Orthorhombic Pb2GeSi from first principles

This crystal was derived from Sn2GeSi (C222; itself made from Sn by substitution) by replacing Sn by Pb.

Method
Structure relaxed by PBEsol in the program VASP. Relaxed separately: the machine-learned potential PET-MAD-S 1.6 and r2SCAN (VASP).

Computing times, on virtual CPUs of a shared Intel Xeon server
Method | k-points | One run
PBEsol (VASP) | 13×13×5 | 2 min on 1 CPU
r2SCAN (VASP) | 13×13×5 | 3.3 min on 4 CPUs
PET-MAD-S 1.6 | n/a | under 1 s on 1 CPU
One run is the wall time to compute the 4-atom cell from scratch, at fixed geometry with those k-points, plus any analysis of its bands, orbitals and charges, which differs between methods.

A machine-learned potential finds that this structure, once disturbed, distorts and gains at least 226 meV per atom. The Fermi velocity is from interpolated bands, which at times puts it 10 to 20% too low. The density of states is a broadened average over interpolated bands, and can be 20% or more from the value at the Fermi level itself.

Structure
The crystal is orthorhombic (C222). Its primitive cell in JSON:
{"lattice_angstrom": [[1.5597, -3.9361, 0.0], [1.5597, 3.9361, 0.0], [0.0, 0.0, 7.8735]], "species": ["Si", "Ge", "Pb", "Pb"], "fractional": [[0.5, 0.5, 0.0], [0.0, 0.0, 0.5], [0.0, 0.5, 0.7573], [0.5, 0.0, 0.2427]]}

Properties
Property | Method and value
Formation energy (eV/atom) | PBEsol gives 0.383, PET-MAD-S 1.6 gives 0.471
Volume per atom (Å³) | PBEsol gives 24.17, PET-MAD-S 1.6 gives 25.25, r2SCAN gives 24.90
Density of states at E_F (states/eV per atom) | PBEsol gives 0.48, r2SCAN gives 0.46
Mean Fermi velocity (10⁵ m/s) | PBEsol gives 10.5, r2SCAN gives 10.8

It has no band gap in PBEsol.

Stability
At 0 K, PET-MAD-S 1.6 finds it unstable against strain. In PBEsol it is unstable against its elements.